Triclinic LiMn2Ge3O9 from first principles

The starting structure is that of NaCd2Ge3O9 (P-1), with Cd replaced by Mn, and Na replaced by Li.

VASP relaxed the atoms and the lattice in PBE+U, with PBE PAW potentials (Li_sv, O, Mn_pv, Ge_d), a 520 eV cutoff, Gaussian smearing of 0.05 eV, U = 3.9 eV on Mn d and 3×4×3 k-points along the computed cell's own vectors. r2SCAN was run once at that geometry, with no U, from the same starting spins. The spins are collinear and spin–orbit coupling is left out, so no moment has an orbital part. An atom's moment is the part within a sphere round it, so the atoms' moments needn't add up to the cell's. In a test, such moments on V to Ni lay typically 0.2 to 0.4 μB from measured ordered moments. In a test, a search of spin orders like the one below ended with antiparallel spins for three in four known antiferromagnets, and with parallel ones for seven in eight ferromagnets.

Computing times, on virtual CPUs of a shared Intel Xeon server
Method | k-points | Work | Runs | Total CPU time
PBE+U (VASP) | 3×4×3 | 1 cell of 30 atoms, relaxed | 5 | 4.4 h
r2SCAN (VASP) | 3×4×3 | 1 cell of 30 atoms, fixed geometry | 1 | 1.8 h
A total includes any relaxation, mostly from another method's geometry, and further runs for band edges, spin states, other properties or references, whose cells and meshes can differ.

The atoms moved far, or the cell changed much in shape, as it relaxed. So its bonds may not be those of the starting structure. The PBE+U formation energy is against the pure elements, each relaxed by the same method but with no U on Mn. It includes the fitted corrections of Wang et al. (2021) that the Materials Project uses: −0.687 eV for each O and −1.668 eV for each Mn. In a test on known compounds, such values lay typically 0.05 eV per atom from measured enthalpies, and over 0.18 in one case of ten. It doesn't show whether the crystal is stable against other compounds.

The crystal is triclinic (P-1). Its 30-atom cell in fractional coordinates:
a, b, c = 7.834, 6.613, 7.933 Å; α, β, γ = 90.59°, 111.69°, 90.2°
Li 0.269 0.3739 0.6104
Li 0.731 0.6261 0.3896
O 0.6626 0.8714 0.9081
O 0.3374 0.1286 0.0919
O 0.1093 0.8403 0.9425
O 0.8907 0.1597 0.0575
O 0.4536 0.7955 0.5598
O 0.5464 0.2045 0.4402
O 0.1353 0.6511 0.6181
O 0.8647 0.3489 0.3819
O 0.8654 0.114 0.6926
O 0.1346 0.886 0.3074
O 0.2328 0.0906 0.6709
O 0.7672 0.9094 0.3291
O 0.5199 0.4331 0.774
O 0.4801 0.5669 0.226
O 0.129 0.4134 0.9106
O 0.871 0.5866 0.0894
O 0.7967 0.6248 0.6648
O 0.2033 0.3752 0.3352
Mn 0.6479 0.1634 0.7938
Mn 0.3521 0.8366 0.2062
Mn 0.1138 0.1269 0.874
Mn 0.8862 0.8731 0.126
Ge 0.6157 0.6629 0.7527
Ge 0.3843 0.3371 0.2473
Ge 0.039 0.6316 0.7915
Ge 0.961 0.3684 0.2085
Ge 0.2281 0.8707 0.5473
Ge 0.7719 0.1293 0.4527

Spin moments in μB, in the same order of atoms:
PBE+U: 0.00 0.00 −0.02 −0.02 0.01 0.01 0.01 0.01 0.01 0.01 0.00 0.00 0.05 0.05 0.01 0.01 −0.01 −0.01 0.01 0.01 4.62 4.62 3.88 3.88 0.02 0.02 0.02 0.02 0.02 0.02
r2SCAN: 0.00 0.00 0.00 0.00 0.04 0.04 0.01 0.01 0.01 0.01 0.03 0.03 0.07 0.07 0.03 0.03 0.01 0.01 0.01 0.01 4.54 4.54 3.76 3.76 0.02 0.02 0.02 0.02 0.02 0.02

Property | Method and value
Net spin moment of the 30-atom cell | PBE+U gives 18.00 μB, r2SCAN gives 18.00 μB
Formation energy | PBE+U gives −2.118 eV/atom
Volume | PBE+U gives 12.73 Å³ per atom

In PBE+U the state given has parallel spins, and a gap at the computed k-points. Its spins started with sizes of 5 μB on Mn. The crystal was first relaxed from a start with parallel spins, and two other patterns of signs were then tried at that geometry. The first state is the one given. The nearest other had antiparallel spins that cancel, and lay 2 meV per atom of Mn above it. So small a difference leaves the true order open. The relaxation kept the symmetry of the atoms and their starting spins. Any distortions of under 0.02 Å were then averaged out.